Relaxed structures: SiO2

In SiO2, one Si atom in 18 (site 2 of 2) was replaced by Li or Zn. All runs used one cell of 54 atoms, in which the atoms and the lattice relaxed.

SiO2 (C2/c), relaxed in r2SCAN+D4:
{"group": "C2/c", "cell": {"a": 13.698, "b": 4.807, "c": 8.624, "beta": 128.8}, "sites": [["O", "8f", 0.0615, 0.2321, 0.6805], ["O", "8f", 0.1082, 0.1596, 0.4305], ["O", "8f", 0.2104, 0.4202, 0.1816], ["Si", "4e", 0, 0.036, 0.75], ["Si", "8f", 0.1665, 0.2601, 0.6515]]}

Li substituting for Si (site 2 of 2) in SiO2 (C2/c), 1 in 18, spin-polarized, relaxed in r2SCAN:
54
Lattice="-5.5207 0.047 6.901 6.829 -7.4221 -0.1297 6.8522 7.448 -0.0022" pbc="T T T"
O 5.132 -3.353 0.44
O 11.878 -0.827 0.377
O 5.079 1.592 0.441
Li 1.478 1.519 0.789
Si 8.284 -1.162 0.941
Si 8.236 3.704 1.033
O 8.651 0.402 1.117
O 6.719 -1.381 1.246
O 8.34 -4.185 1.323
O 1.789 -2.214 1.273
O 6.654 3.534 1.289
O -0.093 1.003 1.463
Si 5.483 -2.341 1.653
Si 5.427 2.568 1.677
Si -1.359 0.054 1.776
O 2.217 0.305 1.92
O 4.219 -6.415 2.043
O 9.236 -1.943 2.026
O 4.202 -1.432 2.005
O 4.144 3.491 2.028
O 9.093 2.789 2.065
Si 9.489 1.238 2.226
Si 2.61 -1.223 2.258
Si 2.653 3.905 2.447
O 5.913 -3.207 2.941
O -0.988 -0.942 2.986
O 5.852 1.694 2.965
O 9.057 0.732 3.706
O 2.274 -1.597 3.81
O 2.29 3.415 3.93
Si 5.527 -3.625 4.444
Si -1.339 -1.273 4.516
Si 5.52 1.302 4.493
O 3.949 -3.442 4.686
O 5.915 -0.246 4.724
O 3.941 1.498 4.745
O 3.907 6.221 4.704
O -0.908 -2.794 4.8
O -0.939 2.247 4.801
Si 2.699 -2.51 5.07
Si 2.735 7.256 5.079
Si 2.68 2.406 5.155
O 1.509 -3.508 5.506
O 6.354 -2.717 5.502
O -0.574 -0.265 5.527
O 1.446 1.436 5.501
O 6.379 2.198 5.541
O 1.5 6.425 5.669
Si -0.057 -3.712 5.817
Si 6.74 -1.172 5.768
Si -0.135 1.268 5.8
O -3.472 0.917 6.099
O 3.102 -1.578 6.336
O 3.068 3.332 6.415

Li substituting for Si (site 2 of 2) in SiO2 (C2/c), 1 in 18, spin-polarized, relaxed in PBEsol:
54
Lattice="-5.5512 0.1114 6.9613 6.8701 -7.5765 -0.1964 6.8677 7.5784 0.0487" pbc="T T T"
O 5.198 -3.462 0.445
O 11.973 -0.885 0.392
O 5.117 1.575 0.488
Li 1.495 1.624 0.774
Si 8.339 -1.232 0.917
O 8.703 0.34 1.13
Si 8.254 3.69 1.052
O 6.762 -1.435 1.23
O 8.338 -4.292 1.295
O 1.802 -2.355 1.273
O 6.664 3.559 1.315
O -0.066 0.97 1.408
Si 5.536 -2.412 1.637
Si 5.424 2.595 1.71
Si -1.354 0.05 1.801
O 2.208 0.2 1.764
O 4.228 -1.495 1.945
O 4.265 -6.561 1.986
O 9.314 -2.033 1.965
O 4.127 3.513 2.021
O 9.126 2.753 2.056
Si 2.632 -1.328 2.204
Si 9.534 1.198 2.236
Si 2.615 3.938 2.433
O 5.939 -3.237 2.967
O -0.958 -0.905 3.039
O 5.85 1.749 3.024
O 9.113 0.744 3.738
O 2.299 -1.566 3.785
O 2.322 3.525 3.975
Si 5.535 -3.606 4.485
Si -1.353 -1.198 4.579
Si 5.527 1.41 4.572
O 3.947 -3.419 4.699
O 5.939 -0.137 4.826
O 3.936 1.576 4.825
O 3.904 6.399 4.781
O -0.921 -2.718 4.891
O -0.985 2.416 4.941
Si 2.701 -2.471 5.081
Si 2.674 2.512 5.205
Si 2.743 7.443 5.214
O 1.506 -3.479 5.498
O 6.344 -2.662 5.532
O 1.422 1.545 5.537
O -0.6 -0.148 5.565
O 6.381 2.354 5.59
Si 6.772 -1.125 5.812
O 1.493 6.574 5.754
Si -0.057 -3.689 5.851
Si -0.16 1.383 5.879
O -3.515 0.922 6.233
O 3.088 -1.508 6.331
O 3.053 3.436 6.477

Li substituting for Si (site 2 of 2) in SiO2 (C2/c), 1 in 18, spin-polarized, relaxed in r2SCAN+D4:
54
Lattice="-5.4487 0.0311 6.8248 6.7777 -7.2838 -0.0819 6.7852 7.2949 -0.0004" pbc="T T T"
O 11.766 -0.815 0.428
O 5.022 -3.249 0.454
O 4.927 1.598 0.454
Li 1.594 1.486 0.737
Si 8.228 -1.117 0.965
Si 8.164 3.694 1.039
O 8.642 0.44 1.084
O 6.647 -1.285 1.222
O 8.28 -4.087 1.301
O 1.755 -2.058 1.265
O -0.003 0.986 1.338
O 6.584 3.491 1.282
Si 5.43 -2.254 1.665
Si -1.281 0.102 1.741
Si 5.357 2.538 1.696
O 4.256 -6.218 2.079
O 9.108 -1.871 2.123
O 4.165 -1.348 2.076
O 2.214 0.417 2.083
O 9.037 2.813 2.09
O 4.101 3.464 2.113
Si 9.453 1.266 2.221
Si 2.573 -1.137 2.322
Si 2.579 3.831 2.464
O 5.915 -3.139 2.924
O 5.829 1.63 2.946
O -0.894 -0.879 2.961
O 8.976 0.716 3.675
O 2.221 -1.608 3.842
O 2.175 3.31 3.924
Si 5.516 -3.633 4.4
Si -1.291 -1.311 4.45
Si 5.466 1.203 4.458
O 3.931 -3.476 4.618
O 3.879 6.009 4.595
O -0.852 -2.836 4.691
O 5.845 -0.35 4.672
O 3.889 1.417 4.681
O -0.878 2.102 4.673
Si 2.717 7.056 4.955
Si 2.704 -2.541 5.063
Si 2.646 2.325 5.134
O 1.528 -3.54 5.524
O 6.31 -2.772 5.523
O -0.578 -0.358 5.549
O 1.453 1.337 5.561
O 6.311 2.05 5.558
O 1.491 6.249 5.58
Si -0.049 -3.706 5.791
Si 6.685 -1.22 5.752
Si -0.139 1.182 5.774
O -3.349 0.868 5.937
O 3.164 -1.628 6.322
O 3.087 3.28 6.357

Li substituting for Si (site 2 of 2) in SiO2 (C2/c), 1 in 18, spin-polarized, relaxed in HSE06:
54
Lattice="-5.5834 -0.0303 7.0082 6.8862 -7.6624 -0.0633 6.9941 7.7676 -0.0365" pbc="T T T"
O 12.155 -0.858 0.398
O 5.26 1.675 0.427
O 5.307 -3.466 0.461
Si 8.359 -1.304 1.047
Li 1.487 1.353 0.969
Si 8.364 3.768 1.067
O 8.758 0.249 1.199
O 6.81 -1.519 1.434
O 6.795 3.582 1.392
O 1.813 -2.52 1.499
O 1.683 3.146 1.484
O -0.079 0.856 1.632
Si 5.545 -2.49 1.725
Si 5.538 2.631 1.697
Si -1.375 -0.069 1.805
O 9.241 2.713 1.924
O 4.234 -1.61 2.026
O 2.213 0.059 1.958
O 11.214 0.986 1.977
O 4.249 3.582 1.97
O 9.34 -2.133 2.066
Si 9.638 1.182 2.185
Si 2.647 -1.428 2.356
Si 2.771 3.978 2.437
O 5.889 -3.409 3.003
O 5.84 1.742 3.006
O -1.175 -1.077 3.053
O 9.244 0.783 3.707
O 2.401 -1.703 3.943
O 2.441 3.549 3.945
Si 5.601 -3.646 4.566
Si -1.35 -1.196 4.64
Si 5.598 1.491 4.582
O 4.033 -3.527 4.891
O 6.033 -0.015 4.947
O 4.032 1.669 4.899
O -2.934 -1.097 4.981
Si 9.676 -0.032 5.014
O -0.862 2.516 5
O -0.885 -2.67 5.058
Si 2.735 -2.637 5.206
Si 2.747 2.572 5.22
O 6.445 -2.577 5.435
O 1.515 -3.644 5.517
O -0.534 -0.066 5.458
O 1.512 1.59 5.517
O 6.456 2.527 5.479
O 8.442 -0.881 5.562
Si 6.862 -1.077 5.841
Si -0.046 -3.757 5.898
Si -0.057 1.422 5.853
O -3.67 1.048 6.152
O 3.031 -1.751 6.524
O 3.029 3.515 6.493

Zn substituting for Si (site 2 of 2) in SiO2 (C2/c), 1 in 18, spin-polarized, relaxed in r2SCAN:
54
Lattice="-5.5159 -0.0407 6.7655 6.8722 -7.3044 0.0087 7.0202 7.4404 0.0386" pbc="T T T"
O 5.023 -3.149 0.409
O 12.083 -0.849 0.486
O 5.142 1.775 0.454
Zn 1.373 1.431 1.049
O 6.436 -6.121 1.051
Si 8.339 -1.122 1.138
Si 8.448 3.762 1.114
O 1.87 -2.148 1.332
O 6.759 -1.353 1.348
O 8.661 0.448 1.345
O 2.032 3.104 1.253
O 6.857 3.616 1.303
Si 5.479 -2.269 1.682
Si 12.435 0.208 1.657
Si 5.605 2.689 1.708
O 4.254 -1.315 2.12
O 11.128 1.034 2.089
O 9.225 2.845 2.208
O 4.425 3.686 2.177
O 9.239 -1.893 2.259
Si 2.666 -1.232 2.405
O 2.168 0.317 2.379
Si 9.569 1.282 2.398
Si 2.837 3.861 2.415
O 5.869 -3.268 2.885
O -0.851 -0.721 2.88
O 6.019 1.707 2.924
O 2.345 -1.707 3.915
O 9.274 0.833 3.92
O 2.465 3.337 3.898
Si 5.616 -3.648 4.426
Si -1.213 -1.197 4.379
Si 5.693 1.305 4.451
O -0.72 -2.717 4.577
O -0.807 2.128 4.628
O 4.194 6.276 4.584
O 6.185 -0.212 4.703
O 4.103 1.403 4.719
O 4.052 -3.512 4.782
Si 2.862 2.355 5.121
Si 2.921 7.143 5.082
Si 2.797 -2.598 5.192
O 6.507 -2.719 5.403
O -0.447 -0.281 5.482
O 1.596 1.424 5.498
O 6.491 2.273 5.47
O 1.69 6.199 5.516
O 1.572 -3.566 5.599
Si -0.038 -3.662 5.701
Si 6.958 -1.207 5.718
Si 0.004 1.255 5.722
O -3.51 0.556 6.289
O 3.212 -1.609 6.401
O 3.315 3.271 6.378

Zn substituting for Si (site 2 of 2) in SiO2 (C2/c), 1 in 18, spin-polarized, relaxed in PBEsol:
54
Lattice="-5.5667 -0.0435 6.8478 6.9229 -7.4078 0.0008 7.0738 7.5475 0.0276" pbc="T T T"
O 5.069 -3.193 0.401
O 5.213 1.794 0.447
O 12.242 -0.873 0.467
O 6.483 -6.202 1.095
Zn 1.392 1.366 1.085
Si 8.501 3.781 1.129
Si 8.387 -1.189 1.151
O 2.005 3.069 1.326
O 6.904 3.648 1.345
O 1.881 -2.237 1.381
O 6.806 -1.418 1.389
O 8.699 0.392 1.361
Si 12.541 0.204 1.647
Si 5.501 -2.32 1.694
Si 5.642 2.709 1.72
O 11.191 1.001 2.033
O 4.276 -1.344 2.106
O 9.31 -1.978 2.247
O 9.292 2.821 2.184
O 4.439 3.706 2.155
Si 2.683 -1.278 2.426
O 2.17 0.259 2.401
Si 9.635 1.252 2.375
Si 2.849 3.871 2.435
O 5.839 -3.33 2.912
O -0.884 -0.727 2.915
O 6.027 1.725 2.951
O 9.359 0.838 3.917
O 2.404 -1.753 3.955
O 2.512 3.403 3.951
Si -1.225 -1.166 4.437
Si 5.645 -3.66 4.479
Si 5.728 1.373 4.505
O -0.718 -2.687 4.65
O -0.799 2.224 4.704
O 4.231 6.391 4.652
O 6.235 -0.141 4.782
O 4.136 1.455 4.801
O 4.085 -3.559 4.891
Si 2.943 7.268 5.114
Si 2.882 2.41 5.182
Si 2.815 -2.634 5.255
O 6.549 -2.683 5.404
O -0.45 -0.22 5.515
O 1.611 1.469 5.538
O 6.539 2.374 5.489
O 1.708 6.305 5.526
O 1.577 -3.6 5.647
Si -0.041 -3.667 5.756
Si 7.021 -1.178 5.753
Si 0.013 1.316 5.775
O -3.597 0.614 6.328
O 3.2 -1.64 6.478
O 3.302 3.333 6.452

Zn substituting for Si (site 2 of 2) in SiO2 (C2/c), 1 in 18, spin-polarized, relaxed in r2SCAN+D4:
54
Lattice="-5.4699 -0.0408 6.6996 6.8292 -7.2085 0.021 6.9743 7.3407 0.0478" pbc="T T T"
O 4.956 -3.104 0.416
O 11.954 -0.835 0.502
O 5.07 1.746 0.461
O 6.406 -6.028 1.027
Zn 1.376 1.45 1.022
Si 8.295 -1.064 1.131
Si 8.404 3.754 1.107
O 2.02 3.123 1.223
O 1.853 -2.049 1.295
O 6.714 -1.297 1.317
O 8.618 0.507 1.327
O 6.811 3.594 1.264
Si 5.446 -2.22 1.675
Si 12.357 0.215 1.664
Si 5.571 2.665 1.697
O 4.234 -1.265 2.138
O 11.077 1.065 2.13
O 9.172 2.876 2.241
O 4.405 3.666 2.19
O 9.181 -1.81 2.281
Si 2.644 -1.164 2.398
O 2.166 0.39 2.393
Si 9.514 1.312 2.414
Si 2.818 3.848 2.411
O -0.815 -0.724 2.844
O 5.871 -3.226 2.86
O 6.02 1.683 2.9
O 2.299 -1.677 3.89
O 9.197 0.832 3.923
O 2.424 3.295 3.875
Si -1.194 -1.231 4.328
Si 5.591 -3.645 4.385
Si 5.668 1.24 4.408
O -0.713 -2.756 4.502
O 4.167 6.155 4.526
O 6.147 -0.285 4.628
O -0.806 2.027 4.552
O 4.026 -3.493 4.72
O 4.077 1.347 4.656
Si 2.852 2.306 5.083
Si 2.911 7.031 5.051
Si 2.785 -2.571 5.151
O 6.482 -2.758 5.401
O -0.431 -0.349 5.46
O 1.594 1.377 5.483
O 6.46 2.169 5.467
O 1.688 6.088 5.504
O 1.574 -3.544 5.585
Si -0.036 -3.658 5.664
Si 6.912 -1.237 5.69
Si 0.002 1.194 5.681
O -3.437 0.535 6.236
O 3.235 -1.574 6.343
O 3.345 3.223 6.326

Zn substituting for Si (site 2 of 2) in SiO2 (C2/c), 1 in 18, spin-polarized, relaxed in HSE06:
54
Lattice="-5.663 -0.005 6.932 7.0007 -7.6503 -0.0764 7.1191 7.7626 0.0087" pbc="T T T"
O 5.32 -3.375 0.319
O 12.584 -1.004 0.305
O 5.465 1.744 0.406
O 6.458 -6.515 0.973
Zn 1.416 1.566 0.978
Si 8.422 -1.318 1.225
Si 8.482 3.747 1.185
O 8.687 -4.4 1.484
Si 12.554 0.038 1.519
O 8.63 0.261 1.518
O 1.851 -2.525 1.553
O 6.898 -1.667 1.62
O 6.928 3.607 1.572
Si 5.545 -2.526 1.665
O 11.178 0.809 1.722
Si 5.604 2.692 1.706
O 4.284 -1.525 1.864
O 4.332 3.663 1.859
O 9.39 2.713 2.031
O 9.529 -2.081 2.131
O 2.16 0.037 2.179
Si 9.71 1.163 2.311
Si 2.763 -1.501 2.378
Si 2.821 3.967 2.39
O 5.565 -3.535 2.917
O -1.006 -0.727 2.93
O 5.747 1.728 2.99
O 9.69 0.934 3.896
O 2.651 -1.696 3.969
O 2.778 3.578 3.965
Si 5.627 -3.665 4.52
Si -1.267 -1.094 4.489
Si 5.694 1.522 4.584
O -2.851 -1.133 4.744
O -0.697 -2.571 4.752
O 6.263 0.05 4.918
O -0.868 2.498 4.905
O 4.167 1.624 5.096
O 4.164 -3.481 5.16
O 6.62 -2.563 5.153
Si 2.875 2.591 5.225
Si 3.009 7.552 5.188
Si 2.841 -2.588 5.316
O 8.688 -1.016 5.288
O 6.606 2.629 5.324
O -0.467 -0.037 5.415
O 1.57 1.643 5.36
O 1.597 -3.595 5.482
Si 7.126 -1.115 5.622
Si 0.002 -3.666 5.703
Si 0.017 1.463 5.767
O -3.693 0.546 6.506
O 3.026 3.509 6.543
O 2.968 -1.595 6.575
